Relaxed structures: Sc3InN4

The amount of C in Sc3InN4 was varied, by putting it in place of one N atom (next to 6 Sc) in cells of 64, 32 and 16 atoms. In each cell the atoms and the lattice relaxed.

Sc3InN4 (Pm-3m), relaxed in WC (GPAW):
{"group": "Pm-3m", "cell": {"a": 4.518}, "sites": [["In", "1b", 0.5, 0.5, 0.5], ["N", "1a", 0, 0, 0], ["N", "3c", 0, 0.5, 0.5], ["Sc", "3d", 0, 0, 0.5]]}

C substituting for N (next to 6 Sc) in Sc3InN4 (Pm-3m), 3.12% C, spin-polarized, relaxed in PBEsol (VASP):
{"group": "Pm-3m", "cell": {"a": 9.056}, "sites": [["C", "1a", 0, 0, 0], ["In", "8g", 0.2496, 0.2496, 0.2496], ["N", "1b", 0.5, 0.5, 0.5], ["N", "3c", 0, 0.5, 0.5], ["N", "3d", 0, 0, 0.5], ["N", "12i", 0, 0.2515, 0.2515], ["N", "12j", 0.2503, 0.2503, 0.5], ["Sc", "6e", 0, 0, 0.2513], ["Sc", "6f", 0.2502, 0.5, 0.5], ["Sc", "12h", 0, 0.2505, 0.5]]}

C substituting for N (next to 6 Sc) in Sc3InN4 (Pm-3m), 6.25% C, spin-polarized, relaxed in PBEsol (VASP):
{"group": "Im-3m", "cell": {"a": 9.063}, "sites": [["C", "2a", 0, 0, 0], ["In", "8c", 0.25, 0.25, 0.25], ["N", "6b", 0, 0, 0.5], ["N", "24h", 0, 0.2512, 0.2512], ["Sc", "12d", 0, 0.25, 0.5], ["Sc", "12e", 0, 0, 0.2512]]}

C substituting for N (next to 6 Sc) in Sc3InN4 (Pm-3m), 6.25% C, spin-polarized, relaxed in r2SCAN (VASP):
{"group": "Im-3m", "cell": {"a": 9.125}, "sites": [["C", "2a", 0, 0, 0], ["In", "8c", 0.25, 0.25, 0.25], ["N", "6b", 0, 0, 0.5], ["N", "24h", 0, 0.2512, 0.2512], ["Sc", "12d", 0, 0.25, 0.5], ["Sc", "12e", 0, 0, 0.251]]}

C substituting for N (next to 6 Sc) in Sc3InN4 (Pm-3m), 12.5% C, relaxed in PBEsol (VASP):
{"group": "Fm-3m", "cell": {"a": 9.084}, "sites": [["C", "4a", 0, 0, 0], ["In", "8c", 0.25, 0.25, 0.25], ["N", "4b", 0, 0, 0.5], ["N", "24d", 0, 0.25, 0.25], ["Sc", "24e", 0, 0, 0.2511]]}
